Crystal record: Fe2HfF8 (I-42m)

The starting structure is a calculated one from the Open Quantum Materials Database.

Structure relaxed by HSE06 in our DFT code. Also run on that structure: local-orbital PBEsol+U (SIESTA; U = 4 eV on Fe 3d). Relaxed separately: r2SCAN (our DFT code) and the machine-learned potential PET-OMat-S.

Computing times, on virtual CPUs of a shared AMD EPYC server
Method | k-points | One run
HSE06 (our DFT code) | 7×7×7 | 1.8 min on 12 CPUs
HSE06 (VASP) | 3×3×3 | not given
r2SCAN (our DFT code) | 7×7×7 | 77 s on 2 CPUs
PBEsol+U (SIESTA) | 7×7×7 | not given
r2SCAN+rVV10 (our DFT code) | 7×7×7 | 60 s on 2 CPUs
HISS (our DFT code) | 4×4×4 | 1.9 min on 2 CPUs
PET-OMat-S | n/a | under 1 s on 1 CPU
PBEsol+DMFT (w2dynamics) | 8×8×8 | not given
One run is the wall time to compute the 11-atom cell from scratch, at fixed geometry with those k-points, plus any analysis of its bands, orbitals and charges, which differs between methods. Semilocal runs correct the energies, forces and stresses of HSE06 (VASP) for a coarse k-mesh, and a single run's time leaves them out. DMFT's k-points and times are for primitive cells, which can have fewer atoms, and one run covers its bands and all the iterations of its loop.

Bulk Fe2HfF8 was computed with parallel spins. At its relaxed geometry under PBEsol, the lower of two antiparallel starts ends within 15 meV per magnetic atom, so the true order is left open.

Tetragonal, I-42m (No. 121), with a = 4.978 Å, c = 10.601 Å
F 8i (0.316, 0.316, 0.3310), 8i (0.270, 0.270, 0.0644)
Fe 4e (0, 0, 0.3239)
Hf 2a (0, 0, 0)

Hf has 8 F at 2.02 to 2.21 Å; Fe has 6 F at 2.00 to 2.22 Å.

Property | Method and value
Band gap (eV) | HSE06 gives 4.05, r2SCAN gives 1.05, PBEsol+U gives 2.76
Formation energy (eV/atom) | HSE06 gives −3.194, r2SCAN gives −3.129
Spin moment per atom (μB) | HSE06 gives 0.73, r2SCAN gives 0.73, PBEsol+U gives 0.73
Volume per atom (Å³) | HSE06 gives 11.94, r2SCAN gives 11.73, PET-OMat-S gives 12.22
Bulk modulus (GPa) | PET-OMat-S gives 106
Harmonic-mean electron mass (m_e) | r2SCAN gives 2.993, PBEsol+U gives 1.722
Shear modulus (GPa) | PET-OMat-S gives 30
Debye temperature from elasticity (K) | PET-OMat-S gives 342

In HSE06 the valence edge is mainly Fe d; the conduction edge is mainly Fe d. The hybrid HISS in our DFT code disagrees on the band gap, giving 5.73 eV. Dynamical mean-field theory (PBEsol+DMFT in w2dynamics; U = 7.2 eV and J = 0.82 eV on Fe d; a static U of 12 eV on F p) describes the paramagnet at 600 K. Such results depend on U and J, and a gap is typically 0.6 eV off. The paramagnet is an insulator, whose states are 97% Fe d just below the gap and 4% just above. It has a gap of about 4.0 eV and unscreened d moments of up to 3.9 μB.

At 0 K, PBEsol in our DFT code finds no imaginary vibration at the zone centre, though PET-OMat-S finds a vibration that is very soft or unstable.